Crystal record: TaNbWMoP4 (Pm)

TaNbWMoP4 was modelled from Ta2WMoP4 (Pmm2; itself made from MoP by substitution) by making a 2 + 2 superlattice of Ta and Nb (100) planes ({11-20} on the underlying hexagonal axes).

r2SCAN: meta-GGA DFT (VASP), gave the structure
PET-OMAD-S: machine-learned potential, relaxed for itself

Computing times, on virtual CPUs of a shared Intel Xeon server
Method | k-points | One run
r2SCAN (VASP) | 6×5×5 | not given
r2SCAN (GPAW) | 6×5×5 | 9.5 min on 8 CPUs
PET-OMAD-S | n/a | under 1 s on 1 CPU
One run is the wall time to compute the 16-atom cell from scratch, at fixed geometry with those k-points, plus any analysis of its bands, orbitals and charges, which differs between methods.

The formation energy's elemental references include orthorhombic P. The density of states is a broadened average over interpolated bands, and can be 20% or more from the value at the Fermi level itself. The k-mesh alone can make changes of about 3% in the density of states, so its trend here is hardly resolved.

data_TaNbWMoP4
_symmetry_space_group_name_H-M 'Pm'
_symmetry_Int_Tables_number 6
_cell_length_a 5.675
_cell_length_b 6.51
_cell_length_c 6.548
_cell_angle_alpha 90
_cell_angle_beta 90
_cell_angle_gamma 90
loop_
_atom_site_label
_atom_site_fract_x
_atom_site_fract_y
_atom_site_fract_z
P1 0.1662 0.2437 0.75
P2 0.1668 0.244 0.2499
P3 0.6667 0.2423 0
P4 0.6673 0.2426 0.5001
Mo1 0.0002 0 0.9996
Mo2 0.0014 0 0.5003
Nb1 0 0.5 0.0001
Ta1 0.0008 0.5 0.4999
Nb2 0.4991 0.5 0.7499
Ta2 0.4998 0.5 0.2501
W1 0.4986 0 0.7504
W2 0.4996 0 0.2497

At 0 K, PET-OMAD-S finds no imaginary vibration at the zone centre.

Formation energy (eV/atom): r2SCAN gives −0.792, PET-OMAD-S gives −0.840
Volume per atom (Å³): r2SCAN gives 15.12, PET-OMAD-S gives 14.76
Bulk modulus (GPa): PET-OMAD-S gives 206
Density of states within 0.4 eV of E_F (states/eV per atom): r2SCAN gives 0.42

It has no band gap in r2SCAN, and the states at the Fermi level are mainly Mo d, Nb d and W d.